BeCoNiGe (F-43m)

The starting structure is that of Co2FeSi (Fm-3m), with half of the Co replaced by Ni and Fe replaced by Be and Si replaced by Ge in one ordered arrangement.

Method
PBEsol: plane-wave DFT (GPAW), gave the structure
MACE-MPA-0: machine-learned potential, relaxed for itself

Computing times, on virtual CPUs of a shared server
Method | k-points | One run
PBEsol (GPAW) | 12×12×12 | 97 s on 2 CPUs
MACE-MPA-0 | n/a | under 1 s on 1 CPU
One run is the wall time to compute the 4-atom cell from scratch, at fixed geometry with those k-points, plus any analysis of its bands, orbitals and charges, which differs between methods.

The density of states is a broadened average over interpolated bands, and can be 20% or more from the value at the Fermi level itself. PBEsol: This metal's shear constants change too much with the k-mesh or smearing to give. The Fermi velocity is from interpolated bands, which at times puts it 10 to 20% too low. Bulk BeCoNiGe was computed with parallel spins. At its relaxed geometry under PBEsol, the lower of two antiparallel starts ends within 15 meV per magnetic atom, so the true order is left open.

Structure
data_BeCoNiGe
_symmetry_space_group_name_H-M 'F-43m'
_symmetry_Int_Tables_number 216
_cell_length_a 5.49
_cell_length_b 5.49
_cell_length_c 5.49
_cell_angle_alpha 90
_cell_angle_beta 90
_cell_angle_gamma 90
loop_
_atom_site_label
_atom_site_fract_x
_atom_site_fract_y
_atom_site_fract_z
Be1 0 0 0
Co1 0.25 0.25 0.25
Ni1 0.25 0.25 0.75
Ge1 0 0 0.5

Stability
At 0 K, MACE-MPA-0 finds no imaginary vibration in a supercell of 32 atoms.

Properties
Property | PBEsol | MACE-MPA-0
Formation energy (eV/atom) | −0.334 | −0.290
Spin moment per atom (μB) | 0.19 | n/a
Volume per atom (Å³) | 10.34 | 10.46
Bulk modulus (GPa) | 205 | 199
Density of states at E_F (states/eV per atom) | 0.62 | n/a
Highest phonon at Γ (cm⁻¹) | 375 | 322
Mean Fermi velocity (10⁵ m/s) | 3.8 | n/a

It has no band gap in PBEsol, and the states at the Fermi level are mainly Co d and Ni d.